Relaxed structures: Ba2AuSn3

In Ba2AuSn3, one Sn atom in 12 (site 1 of 2) was replaced by Al or Sb. All runs used one cell of 24 atoms, in which the atoms and the lattice relaxed.

Al substituting for Sn (site 1 of 2) in Ba2AuSn3 (Fmmm), 1 in 12, relaxed in r2SCAN:
24
Lattice="9.5507 0 0 0 5.0717 -8.2838 0 5.0717 8.2838" pbc="T T T"
Sn 2.454 5.072 -6.884
Sn 7.096 5.072 -6.884
Au 4.775 5.072 -5.519
Sn 0 5.072 -5.442
Ba 2.376 2.536 -4.118
Ba 7.174 2.536 -4.118
Ba 2.376 7.608 -4.118
Ba 7.174 7.608 -4.118
Sn 4.775 5.072 -2.829
Au 0 5.072 -2.738
Sn 2.323 5.072 -1.373
Sn 7.227 5.072 -1.373
Ba 0 2.545 0.027
Ba 4.775 2.555 -0.023
Ba 0 7.599 0.027
Ba 4.775 7.588 -0.023
Sn 2.436 5.072 1.487
Sn 7.115 5.072 1.487
Au 0 5.072 2.706
Al 4.775 5.072 2.822
Au 4.775 5.072 5.292
Sn 0 5.072 5.448
Sn 2.499 5.072 6.848
Sn 7.052 5.072 6.848

Al substituting for Sn (site 1 of 2) in Ba2AuSn3 (Fmmm), 1 in 12, relaxed in PBEsol:
24
Lattice="9.4875 0 0 0 4.9376 -8.2207 0 4.9376 8.2207" pbc="T T T"
Sn 2.437 4.938 -6.828
Sn 7.05 4.938 -6.828
Au 4.744 4.938 -5.473
Sn 0 4.938 -5.403
Ba 2.364 2.465 -4.092
Ba 7.123 2.465 -4.092
Ba 2.364 7.41 -4.092
Ba 7.123 7.41 -4.092
Sn 4.744 4.938 -2.801
Au 0 4.938 -2.721
Sn 2.308 4.938 -1.366
Sn 7.179 4.938 -1.366
Ba 0 2.484 0.026
Ba 4.744 2.48 -0.018
Ba 0 7.391 0.026
Ba 4.744 7.395 -0.018
Sn 2.417 4.938 1.472
Sn 7.071 4.938 1.472
Au 0 4.938 2.686
Al 4.744 4.938 2.803
Au 4.744 4.938 5.271
Sn 0 4.938 5.406
Sn 2.478 4.938 6.795
Sn 7.01 4.938 6.795

Sb substituting for Sn (site 1 of 2) in Ba2AuSn3 (Fmmm), 1 in 12, relaxed in r2SCAN:
24
Lattice="9.6446 0 0 0 5.0776 -8.2924 0 5.0776 8.2924" pbc="T T T"
Sn 2.497 5.078 -6.864
Sn 7.147 5.078 -6.864
Sn 0 5.078 -5.457
Au 4.822 5.078 -5.529
Au 0 5.078 -2.765
Sn 4.822 5.078 -2.841
Sn 2.337 5.078 -1.446
Sn 7.308 5.078 -1.446
Ba 0 2.478 -0.008
Ba 4.822 2.593 0.023
Ba 4.822 7.562 0.023
Ba 0 7.677 -0.008
Sn 2.268 5.078 1.398
Sn 7.377 5.078 1.398
Au 0 5.078 2.812
Sb 4.822 5.078 2.816
Ba 2.407 2.554 4.132
Ba 7.238 2.554 4.132
Ba 2.407 7.601 4.132
Ba 7.238 7.601 4.132
Sn 0 5.078 5.489
Au 4.822 5.078 5.564
Sn 2.487 5.078 6.88
Sn 7.157 5.078 6.88

Sb substituting for Sn (site 1 of 2) in Ba2AuSn3 (Fmmm), 1 in 12, relaxed in PBEsol:
24
Lattice="9.5715 0 0 0 4.9393 -8.2354 0 4.9393 8.2354" pbc="T T T"
Sn 2.474 4.939 -6.818
Sn 7.097 4.939 -6.818
Au 4.786 4.939 -5.49
Sn 0 4.939 -5.419
Sn 4.786 4.939 -2.821
Au 0 4.939 -2.747
Sn 2.32 4.939 -1.433
Sn 7.251 4.939 -1.433
Ba 0 2.417 -0.006
Ba 4.786 2.518 0.024
Ba 4.786 7.361 0.024
Ba 0 7.462 -0.006
Sn 2.255 4.939 1.391
Sn 7.316 4.939 1.391
Au 0 4.939 2.795
Sb 4.786 4.939 2.798
Ba 2.391 2.483 4.103
Ba 7.18 2.483 4.103
Ba 2.391 7.395 4.103
Ba 7.18 7.395 4.103
Sn 0 4.939 5.452
Au 4.786 4.939 5.511
Sn 2.469 4.939 6.831
Sn 7.103 4.939 6.831
